Trigonal In3GaAsBi3 from first principles

This crystal was modelled from In3GaAsSb3 (R3m; itself made from InSb by substitution) by replacing Sb by Bi.

How was it computed?
Our DFT code relaxed the cell in r2SCAN, with our DFT code's soft PAW datasets, plane waves to 500 eV, Gaussian smearing of 0.02 eV. A copy was also relaxed with PBEsol (our DFT code).

Computing times, on virtual CPUs of a shared AMD EPYC server
Method | k-points | One run
r2SCAN (our DFT code) | 7×7×7 | 2 min on 1 CPU
PBEsol (our DFT code) | 7×7×7 | 76 s on 1 CPU
TASK (VASP) | 7×7×7 | not given
r2SCAN+rVV10 (our DFT code) | 7×7×7 | 75 s on 1 CPU
HSE06 (VASP) | 4×4×4 | not given
HISS (our DFT code) | 4×4×4 | 2.2 min on 2 CPUs
One run is the wall time to compute the 8-atom cell from scratch, at fixed geometry with those k-points, plus any analysis of its bands, orbitals and charges, which differs between methods. Semilocal runs correct the energies, forces and stresses of HISS (our DFT code) for a coarse k-mesh, and a single run's time leaves them out.

For the thermal conductivity, force constants were fitted to randomly displaced supercells, with k-meshes of their own, for the phonons' Boltzmann equation with three-phonon, four-phonon and isotope scattering. The crystal is perfect, ordered and at its 0 K volume, and conduction and scattering by electrons are left out. With r2SCAN or PBEsol, half of about 90 measured crystals came within a fifth and nine in ten within a factor of 2, not counting the softest and most anharmonic, for which no value is given. Where a gap was too narrow for Born charges, long-range dipole forces are left out, which in tests changed a value by up to about 10%. A random alloy can conduct several times less than an ordered one, and tens of times less if its masses differ widely. A learned potential lacks long-range dipole forces, and is typically 10 to 25% from DFT.

What does the calculation predict?
Property | r2SCAN | PBEsol
Formation energy (eV/atom) | −0.105 | 0.027
Volume per atom (Å³) | 34.32 | 33.84
Mean lattice thermal conductivity at 300 K (W/(m K)) | 4.2 | 2.2
Bulk modulus (GPa) | n/a | 40

It has no band gap in r2SCAN. It has none in HISS either. BLYP in the program VASP disagrees on the volume per atom, giving 38.45 Å³.

What is known of its stability?
At 0 K, r2SCAN finds no imaginary vibration at the zone centre, though the machine-learned potential PET-OMat-S finds a vibration that is very soft or unstable.

Where are the atoms?
data_In3GaAsBi3
_symmetry_space_group_name_H-M 'R3m'
_symmetry_Int_Tables_number 160
_cell_length_a 4.593
_cell_length_b 4.593
_cell_length_c 45.083
_cell_angle_alpha 90
_cell_angle_beta 90
_cell_angle_gamma 120
loop_
_atom_site_label
_atom_site_fract_x
_atom_site_fract_y
_atom_site_fract_z
Ga1 0 0 0.7488
As1 0 0 0.9379
In1 0 0 0.9968
In2 0 0 0.255
In3 0 0 0.4991
Bi1 0 0 0.19
Bi2 0 0 0.4343
Bi3 0 0 0.688